Relaxed structures: La3Pd2NiSn3

In La3Pd2NiSn3, one Sn atom in 9 was replaced by Al, Ga or Sb. All runs used one cell of 27 atoms, in which the atoms and the lattice relaxed.

La3Pd2NiSn3 (P31m), relaxed in r2SCAN:
{"group": "P31m", "cell": {"a": 7.686, "c": 4.117}, "sites": [["La", "3c", 0, 0.4116, 0.9999], ["Ni", "1a", 0, 0, 0.0002], ["Pd", "2b", "1/3", "2/3", 0.4998], ["Sn", "3c", 0, 0.762, 0.5001]]}

La3Pd2NiSn3 (P31m), relaxed in PBEsol:
{"group": "P31m", "cell": {"a": 7.577, "c": 4.085}, "sites": [["La", "3c", 0, 0.5883, 0.0001], ["Ni", "1a", 0, 0, 0.9998], ["Pd", "2b", "1/3", "2/3", 0.5002], ["Sn", "3c", 0, 0.24, 0.4999]]}

La3Pd2NiSn3 (P31m), relaxed in r2SCAN+rVV10:
{"group": "P31m", "cell": {"a": 7.646, "c": 4.102}, "sites": [["La", "3c", 0, 0.412, 0.9999], ["Ni", "1a", 0, 0, 0.0002], ["Pd", "2b", "1/3", "2/3", 0.4998], ["Sn", "3c", 0, 0.7617, 0.5001]]}

La3Pd2NiSn3 (P31m), relaxed in HSE06:
{"group": "P31m", "cell": {"a": 7.678, "c": 4.101}, "sites": [["La", "3c", 0, 0.5884, 0.0001], ["Ni", "1a", 0, 0, 0.9998], ["Pd", "2b", "1/3", "2/3", 0.5002], ["Sn", "3c", 0, 0.2383, 0.4999]]}

Al substituting for Sn in La3Pd2NiSn3 (P31m), 1 in 9, relaxed in r2SCAN:
27
Lattice="7.6366 0 4.1112 -3.8179 6.6467 4.1105 -3.8179 -6.6467 4.1105" pbc="T T T"
Sn 0.907 -1.581 2.056
Sn -1.826 0 2.055
Sn 0.907 1.581 2.056
La -1.578 -2.754 4.112
Ni -0.013 0 4.104
La 3.203 0 4.07
Ni 7.577 0 4.108
La -1.578 2.754 4.112
Pd 0.08 -4.498 6.158
Pd -3.829 -2.212 6.164
Pd 3.818 -2.211 6.175
Sn 0.915 -1.567 6.152
Sn -1.829 0 6.17
Sn 0.915 1.567 6.152
Pd -3.829 2.212 6.164
Pd 3.818 2.211 6.175
Pd 0.08 4.498 6.158
La 2.221 -3.91 8.216
La -1.573 -2.726 8.225
Ni -0.047 0 8.232
La 3.13 0 8.227
La -1.573 2.726 8.225
La 2.221 3.91 8.216
La -4.447 0 8.257
Sn 0.849 -1.559 10.29
Al -1.723 0 10.275
Sn 0.849 1.559 10.29

Al substituting for Sn in La3Pd2NiSn3 (P31m), 1 in 9, relaxed in PBEsol:
27
Lattice="7.5247 0 4.0847 -3.7619 6.5484 4.0839 -3.7619 -6.5484 4.0839" pbc="T T T"
Sn 0.905 -1.571 2.043
Sn -1.811 0 2.045
Sn 0.905 1.571 2.043
La 3.153 0 4.049
La -1.553 -2.712 4.086
Ni -0.008 0 4.078
Ni 7.468 0 4.082
La -1.553 2.712 4.086
Pd 0.072 -4.424 6.118
Pd -3.775 -2.179 6.125
Pd 3.762 -2.18 6.135
Sn 0.909 -1.561 6.113
Sn -1.814 0 6.127
Sn 0.909 1.561 6.113
Pd -3.775 2.179 6.125
Pd 3.762 2.18 6.135
Pd 0.072 4.424 6.118
La 2.191 -3.853 8.166
La -1.547 -2.686 8.169
La -4.385 0 8.199
Ni -0.045 0 8.179
La 3.083 0 8.174
La -1.547 2.686 8.169
La 2.191 3.853 8.166
Sn 0.849 -1.551 10.223
Al -1.729 0 10.207
Sn 0.849 1.551 10.223

Al substituting for Sn in La3Pd2NiSn3 (P31m), 1 in 9, relaxed in HSE06:
27
Lattice="7.6285 0 4.0979 -3.8138 6.6377 4.0972 -3.8138 -6.6377 4.0972" pbc="T T T"
Sn -1.826 0 2.044
Sn 0.908 -1.583 2.052
Sn 0.908 1.583 2.052
La -1.579 -2.75 4.1
Ni -0.011 0 4.091
La 3.201 0 4.057
Ni 7.59 0 4.099
La -1.579 2.75 4.1
Pd 0.063 -4.473 6.14
Pd -3.829 -2.208 6.145
Sn 0.916 -1.567 6.131
Sn 0.916 1.567 6.131
Pd -3.829 2.208 6.145
Pd 0.063 4.473 6.14
Pd 3.814 -2.21 6.153
Sn -1.83 0 6.153
Pd 3.814 2.21 6.153
La 2.22 -3.902 8.189
La -1.572 -2.723 8.199
La -4.442 0 8.233
Ni -0.03 0 8.201
La 3.128 0 8.199
La -1.572 2.723 8.199
La 2.22 3.902 8.189
Al -1.733 0 10.242
Sn 0.855 -1.561 10.256
Sn 0.855 1.561 10.256

Ga substituting for Sn in La3Pd2NiSn3 (P31m), 1 in 9, relaxed in r2SCAN:
27
Lattice="7.6413 0 4.107 -3.8201 6.6375 4.1061 -3.8201 -6.6375 4.1061" pbc="T T T"
Sn 0.91 -1.583 2.061
Sn -1.819 0 2.058
Sn 0.91 1.583 2.061
La -1.581 -2.754 4.106
Ni -0.004 0 4.101
La 3.219 0 4.059
Ni 7.605 0 4.11
La -1.581 2.754 4.106
Sn 0.92 -1.569 6.142
Sn 0.92 1.569 6.142
Pd 0.032 -4.446 6.158
Pd -3.834 -2.206 6.157
Pd 3.82 -2.212 6.161
Sn -1.823 0 6.153
Pd -3.834 2.206 6.157
Pd 3.82 2.212 6.161
Pd 0.032 4.446 6.158
La 2.228 -3.919 8.198
La -1.574 -2.702 8.228
Ni -0.029 0 8.217
La 3.134 0 8.215
La -1.574 2.702 8.228
La 2.228 3.919 8.198
La -4.434 0 8.258
Sn 0.869 -1.552 10.276
Ga -1.773 0 10.267
Sn 0.869 1.552 10.276

Ga substituting for Sn in La3Pd2NiSn3 (P31m), 1 in 9, relaxed in PBEsol:
27
Lattice="7.5296 0 4.0798 -3.7643 6.5403 4.0789 -3.7643 -6.5403 4.0789" pbc="T T T"
Sn 0.906 -1.572 2.047
Sn -1.807 0 2.049
Sn 0.906 1.572 2.047
La 3.17 0 4.038
La -1.556 -2.713 4.079
Ni -0.001 0 4.073
Ni 7.491 0 4.082
La -1.556 2.713 4.079
Pd 0.034 -4.383 6.118
Pd -3.778 -2.174 6.116
Pd 3.765 -2.181 6.122
Sn 0.913 -1.561 6.102
Sn -1.81 0 6.109
Sn 0.913 1.561 6.102
Pd -3.778 2.174 6.116
Pd 3.765 2.181 6.122
Pd 0.034 4.383 6.118
La 2.196 -3.863 8.146
La 2.196 3.863 8.146
La -1.55 -2.662 8.171
La -4.373 0 8.199
Ni -0.032 0 8.163
La 3.086 0 8.16
La -1.55 2.662 8.171
Sn 0.865 -1.543 10.208
Ga -1.775 0 10.198
Sn 0.865 1.543 10.208

Ga substituting for Sn in La3Pd2NiSn3 (P31m), 1 in 9, relaxed in HSE06:
27
Lattice="7.6327 0 4.0952 -3.8159 6.6288 4.0945 -3.8159 -6.6288 4.0945" pbc="T T T"
Sn -1.82 0 2.05
Sn 0.911 -1.584 2.057
Sn 0.911 1.584 2.057
La -1.582 -2.751 4.095
Ni -0.004 0 4.089
La 3.213 0 4.052
Ni 7.615 0 4.105
La -1.582 2.751 4.095
Pd 0.028 -4.433 6.142
Pd -3.831 -2.203 6.139
Pd 3.817 -2.21 6.143
Sn 0.92 -1.57 6.123
Sn -1.825 0 6.138
Sn 0.92 1.57 6.123
Pd -3.831 2.203 6.139
Pd 3.817 2.21 6.143
Pd 0.028 4.433 6.142
La 2.226 -3.909 8.176
La -1.572 -2.701 8.203
La -4.433 0 8.232
Ni -0.014 0 8.187
La 3.131 0 8.19
La -1.572 2.701 8.203
La 2.226 3.909 8.176
Sn 0.87 -1.552 10.247
Ga -1.79 0 10.239
Sn 0.87 1.552 10.247

Sb substituting for Sn in La3Pd2NiSn3 (P31m), 1 in 9, relaxed in r2SCAN:
27
Lattice="7.7137 0 4.1132 -3.8571 6.6555 4.1136 -3.8571 -6.6555 4.1136" pbc="T T T"
Sn 0.916 -1.579 2.059
Sn -1.841 0 2.069
Sn 0.916 1.579 2.059
La -1.581 -2.734 4.116
Ni 0.003 0 4.117
La 3.146 0 4.131
La -1.581 2.734 4.116
Pd -0.028 -4.417 6.182
Pd -3.852 -2.228 6.165
Pd 3.856 -2.227 6.166
Sn 0.914 -1.588 6.176
Sn -1.835 0 6.161
Sn 0.914 1.588 6.176
Pd -3.852 2.228 6.165
Pd 3.856 2.227 6.166
Pd -0.028 4.417 6.182
La 2.283 -3.936 8.22
La -1.584 -2.727 8.231
La -4.559 0 8.21
La 3.168 0 8.225
La -1.584 2.727 8.231
La 2.283 3.936 8.22
Ni -0.002 0 8.253
Sn 0.962 -1.601 10.275
Sb -1.856 0 10.279
Sn 0.962 1.601 10.275
Ni -0.002 0 12.31

Sb substituting for Sn in La3Pd2NiSn3 (P31m), 1 in 9, relaxed in PBEsol:
27
Lattice="7.6026 0 4.0786 -3.8015 6.5633 4.0789 -3.8015 -6.5633 4.0789" pbc="T T T"
Sn 0.911 -1.57 2.041
Sn 0.911 1.57 2.041
Sn -1.831 0 2.051
La -1.558 -2.697 4.081
Ni 0.003 0 4.082
La 3.104 0 4.094
La -1.558 2.697 4.081
Pd -0.019 -4.366 6.128
Pd -3.794 -2.198 6.112
Pd 3.801 -2.193 6.116
Sn 0.908 -1.578 6.125
Sn -1.825 0 6.109
Sn 0.908 1.578 6.125
Pd -3.794 2.198 6.112
Pd 3.801 2.193 6.116
Pd -0.019 4.366 6.128
La -4.49 0 8.142
La 2.248 -3.881 8.151
La -1.563 -2.692 8.162
Ni -0.012 0 8.182
La 3.123 0 8.157
La -1.563 2.692 8.162
La 2.248 3.881 8.151
Sn 0.949 -1.589 10.189
Sb -1.838 0 10.193
Sn 0.949 1.589 10.189
Ni -0.008 0 12.209

Sb substituting for Sn in La3Pd2NiSn3 (P31m), 1 in 9, relaxed in r2SCAN+rVV10:
27
Lattice="7.6718 0 4.0987 -3.8361 6.6209 4.0991 -3.8361 -6.6209 4.0991" pbc="T T T"
Sn 0.912 -1.573 2.052
Sn -1.833 0 2.062
Sn 0.912 1.573 2.052
La -1.574 -2.722 4.102
Ni 0.003 0 4.103
La 3.132 0 4.116
La -1.574 2.722 4.102
Pd -3.83 -2.217 6.143
Pd 3.836 -2.215 6.144
Sn -1.828 0 6.139
Pd -3.83 2.217 6.143
Pd 3.836 2.215 6.144
Pd -0.025 -4.397 6.16
Sn 0.91 -1.581 6.155
Sn 0.91 1.581 6.155
Pd -0.025 4.397 6.16
La 2.269 -3.913 8.191
La -1.577 -2.716 8.202
La -4.531 0 8.182
Ni -0.005 0 8.223
La 3.154 0 8.197
La -1.577 2.716 8.202
La 2.269 3.913 8.191
Sn 0.956 -1.594 10.239
Sb -1.847 0 10.243
Sn 0.956 1.594 10.239
Ni -0.004 0 12.267

Sb substituting for Sn in La3Pd2NiSn3 (P31m), 1 in 9, relaxed in HSE06:
27
Lattice="7.6998 0 4.1016 -3.8499 6.6456 4.1017 -3.8499 -6.6456 4.1017" pbc="T T T"
Sn 0.916 -1.579 2.052
Sn -1.839 0 2.067
Sn 0.916 1.579 2.052
La -1.577 -2.731 4.104
Ni 0.005 0 4.105
La 3.141 0 4.12
La -1.577 2.731 4.104
Pd -3.842 -2.225 6.147
Pd 3.85 -2.223 6.149
Sn -1.833 0 6.139
Pd -3.842 2.225 6.147
Pd 3.85 2.223 6.149
Pd -0.02 -4.42 6.164
Sn 0.912 -1.589 6.16
Sn 0.912 1.589 6.16
Pd -0.02 4.42 6.164
La 2.278 -3.93 8.198
La -1.582 -2.724 8.207
La -4.549 0 8.184
Ni -0.013 0 8.234
La 3.163 0 8.203
La -1.582 2.724 8.207
La 2.278 3.93 8.198
Sn 0.961 -1.6 10.245
Sb -1.857 0 10.249
Sn 0.961 1.6 10.245
Ni -0.013 0 12.269
